Computed properties of Ga5N2P2As (Cm)

This crystal was derived from B5N2P2As (Cm; itself made from BN by substitution) by replacing B by Ga.

How was it computed?
We optimised the atoms and lattice with plane-wave PBE in VASP, keeping the symmetry. For comparison we relaxed it with the machine-learned potential MACE-MPA-0.

Computing times, on virtual CPUs of a shared server
Method | k-points | One run
PBE (VASP) | 7×6×7 | 2.3 min on 8 CPUs
LAK (VASP) | 7×6×7 | 9.7 min on 6 CPUs
MACE-MPA-0 | n/a | under 1 s on 1 CPU
One run is the wall time to compute the 10-atom cell from scratch, at fixed geometry with those k-points, plus any analysis of its bands, orbitals and charges, which differs between methods.

The formation energy's elemental references include orthorhombic P.

Where are the atoms?
Monoclinic, Cm (No. 8), with a = 19.015 Å, b = 3.659 Å, c = 5.141 Å, β = 105.6°
Ga 2a (0.9792, 0, 0.000), 2a (0.6176, 0, 0.661), 2a (0.2035, 0, 0.158), 2a (0.8000, 0, 0.835), 2a (0.3997, 0, 0.352)
N 2a (0.7086, 0, 0.961), 2a (0.8921, 0, 0.141)
P 2a (0.4990, 0, 0.745), 2a (0.3014, 0, 0.552)
As 2a (0.0988, 0, 0.345)

What does the calculation predict?
Method | Formation energy (eV/atom) | Volume per atom (Å³) | Bulk modulus (GPa)
PBE | −0.250 | 17.22 | n/a
MACE-MPA-0 | −0.246 | 17.41 | 68

It has no band gap in PBE.

What is known of its stability?
At 0 K, MACE-MPA-0 finds no imaginary vibration in a supercell of 80 atoms.